Relaxed structures: AlAs

In AlAs, a fraction x of the As atoms was replaced by Sb. Every composition used one cell of 16 atoms with 8 of these sites, and the atoms and the lattice relaxed.

AlAs (Pa-3), relaxed in AM05 (VASP):
{"group": "Pa-3", "cell": {"a": 6.946}, "sites": [["Al", "8c", 0.1573, 0.1573, 0.1573], ["As", "8c", 0.141, 0.641, 0.859]]}

AlAs (Pa-3), relaxed in r2SCAN+D4 (our DFT code):
{"group": "Pa-3", "cell": {"a": 6.945}, "sites": [["Al", "8c", 0.1575, 0.1575, 0.1575], ["As", "8c", 0.1425, 0.6425, 0.8575]]}

AlAs (Pa-3), relaxed in MS1 (VASP):
{"group": "Pa-3", "cell": {"a": 6.982}, "sites": [["Al", "8c", 0.1571, 0.1571, 0.1571], ["As", "8c", 0.1427, 0.6427, 0.8573]]}

Al4SbAs3 (P21), relaxed in PBEsol (our DFT code):
{"group": "P2_1", "cell": {"a": 7.08, "b": 7.075, "c": 7.08, "beta": 90.17}, "sites": [["Al", "2a", 0.1519, 0.1584, 0.8997], ["Al", "2a", 0.1801, 0.3317, 0.3995], ["Al", "2a", 0.351, 0.6579, 0.9273], ["Al", "2a", 0.3513, 0.8581, 0.4001], ["As", "2a", 0.143, 0.8639, 0.1084], ["As", "2a", 0.3573, 0.3507, 0.0991], ["As", "2a", 0.3679, 0.1398, 0.6157], ["Sb", "2a", 0.144, 0.6394, 0.6119]]}

Al4SbAs3 (P21), relaxed in r2SCAN+D4 (our DFT code):
{"group": "P2_1", "cell": {"a": 7.092, "b": 7.09, "c": 7.092, "beta": 90.11}, "sites": [["Al", "2a", 0.0736, 0.8424, 0.6491], ["Al", "2a", 0.0987, 0.341, 0.8461], ["Al", "2a", 0.3983, 0.667, 0.1782], ["Al", "2a", 0.4013, 0.144, 0.3507], ["As", "2a", 0.0988, 0.6494, 0.3571], ["As", "2a", 0.1069, 0.1389, 0.145], ["As", "2a", 0.3883, 0.3574, 0.6358], ["Sb", "2a", 0.3887, 0.8599, 0.8552]]}

Al8Sb5As3 (R3), relaxed in PBEsol (our DFT code):
{"group": "R3", "cell": {"a": 10.312, "c": 12.629}, "sites": [["Al", "3a", 0, 0, 0.3566], ["Al", "3a", 0, 0, 0.6614], ["Al", "9b", 0.054, 0.4453, 0.7741], ["Al", "9b", 0.0836, 0.6954, 0.5511], ["As", "9b", 0.0949, 0.6817, 0.047], ["Sb", "3a", 0, 0, 0.1478], ["Sb", "3a", 0, 0, 0.8695], ["Sb", "9b", 0.0251, 0.2626, 0.616]]}

Al8Sb5As3 (R3), relaxed in AM05 (VASP):
{"group": "R3", "cell": {"a": 10.329, "c": 12.645}, "sites": [["Al", "3a", 0, 0, 0.1613], ["Al", "3a", 0, 0, 0.8572], ["Al", "9b", 0.054, 0.4455, 0.2739], ["Al", "9b", 0.0831, 0.6949, 0.0511], ["As", "9b", 0.0949, 0.6816, 0.5471], ["Sb", "3a", 0, 0, 0.3696], ["Sb", "3a", 0, 0, 0.6481], ["Sb", "9b", 0.0254, 0.2628, 0.1158]]}

Al8Sb5As3 (R3), relaxed in r2SCAN+D4 (our DFT code):
{"group": "R3", "cell": {"a": 10.344, "c": 12.667}, "sites": [["Al", "3a", 0, 0, 0.1601], ["Al", "3a", 0, 0, 0.8537], ["Al", "9b", 0.0546, 0.4439, 0.275], ["Al", "9b", 0.0852, 0.6978, 0.0518], ["As", "9b", 0.097, 0.6863, 0.5481], ["Sb", "3a", 0, 0, 0.3656], ["Sb", "3a", 0, 0, 0.6469], ["Sb", "9b", 0.0254, 0.2626, 0.1163]]}

Al8Sb5As3 (R3), relaxed in MS1 (VASP):
{"group": "R3", "cell": {"a": 10.4, "c": 12.718}, "sites": [["Al", "3a", 0, 0, 0.161], ["Al", "3a", 0, 0, 0.8535], ["Al", "9b", 0.0545, 0.444, 0.2745], ["Al", "9b", 0.085, 0.698, 0.052], ["As", "9b", 0.0969, 0.6859, 0.5481], ["Sb", "3a", 0, 0, 0.3674], ["Sb", "3a", 0, 0, 0.6459], ["Sb", "9b", 0.0247, 0.262, 0.1162]]}

Al4Sb3As (P21), relaxed in PBEsol (our DFT code):
{"group": "P2_1", "cell": {"a": 7.361, "b": 7.363, "c": 7.362, "beta": 90.01}, "sites": [["Al", "2a", 0.086, 0.6715, 0.1653], ["Al", "2a", 0.088, 0.1437, 0.3647], ["Al", "2a", 0.3849, 0.3465, 0.8354], ["Al", "2a", 0.4118, 0.8447, 0.6616], ["As", "2a", 0.1057, 0.3573, 0.635], ["Sb", "2a", 0.102, 0.8579, 0.852], ["Sb", "2a", 0.3817, 0.1321, 0.138], ["Sb", "2a", 0.3914, 0.6464, 0.3598]]}

Al4Sb3As (P21), relaxed in r2SCAN+D4 (our DFT code):
{"group": "P2_1", "cell": {"a": 7.384, "b": 7.383, "c": 7.385, "beta": 90.02}, "sites": [["Al", "2a", 0.1649, 0.8302, 0.5869], ["Al", "2a", 0.165, 0.6547, 0.114], ["Al", "2a", 0.3401, 0.155, 0.0891], ["Al", "2a", 0.3624, 0.3543, 0.5863], ["As", "2a", 0.362, 0.6452, 0.3967], ["Sb", "2a", 0.141, 0.3647, 0.8848], ["Sb", "2a", 0.1478, 0.1426, 0.3973], ["Sb", "2a", 0.3586, 0.8533, 0.8926]]}

AlSb (Pa-3), relaxed in AM05 (VASP):
{"group": "Pa-3", "cell": {"a": 7.522}, "sites": [["Al", "8c", 0.1556, 0.1556, 0.1556], ["Sb", "8c", 0.1409, 0.6409, 0.8591]]}

AlSb (Pa-3), relaxed in r2SCAN+D4 (our DFT code):
{"group": "Pa-3", "cell": {"a": 7.53}, "sites": [["Al", "8c", 0.1559, 0.1559, 0.1559], ["Sb", "8c", 0.1423, 0.6423, 0.8577]]}

AlSb (Pa-3), relaxed in MS1 (VASP):
{"group": "Pa-3", "cell": {"a": 7.567}, "sites": [["Al", "8c", 0.157, 0.157, 0.157], ["Sb", "8c", 0.1409, 0.6409, 0.8591]]}
